Tetragonal Mg3AgCu2 from first principles

The starting structure is a calculated one from the Alexandria database (agm003437099).

Structure relaxed by r2SCAN in our DFT code. Relaxed separately: PBEsol (our DFT code) and the machine-learned potential MACE-MPA-0.

Computing times, on virtual CPUs of a shared AMD EPYC server
Method | k-points | One run
r2SCAN (our DFT code) | 13×13×4 | 48 s on 1 CPU
r2SCAN (VASP) | 13×13×4 | not given
PBEsol (our DFT code) | 13×13×4 | 29 s on 1 CPU
TASK (VASP) | 13×13×4 | not given
r2SCAN+SOC (our DFT code) | 13×13×4 | 1.7 min on 1 CPU
HSE06 (our DFT code) | 12×12×4 | 31 s on 8 CPUs
MACE-MPA-0 | n/a | under 1 s on 1 CPU
One run is the wall time to compute the 6-atom cell from scratch, at fixed geometry with those k-points, plus any analysis of its bands, orbitals and charges, which differs between methods.

The density of states is a broadened average over interpolated bands, and can be 20% or more from the value at the Fermi level itself.

Tetragonal, P4/mmm (No. 123), with a = 3.138 Å, c = 9.838 Å
Mg 1a (0, 0, 0), 2g (0, 0, 0.317)
Cu 2h (1/2, 1/2, 0.156)
Ag 1d (1/2, 1/2, 1/2)

At 0 K, PBEsol finds no imaginary vibration at the zone centre.

Property | r2SCAN | PBEsol | MACE-MPA-0
Formation energy (eV/atom) | −0.106 | −0.118 | −0.140
Volume per atom (Å³) | 16.14 | 15.94 | 16.57
Bulk modulus (GPa) | n/a | 75 | 63
Density of states at E_F (states/eV per atom) | 0.31 | 0.32 | n/a
Highest phonon at Γ (cm⁻¹) | n/a | 271 | 247

It has no band gap in r2SCAN. It has none in HSE06 either. The force field EAM has no result, as it relaxes the parent to another structure.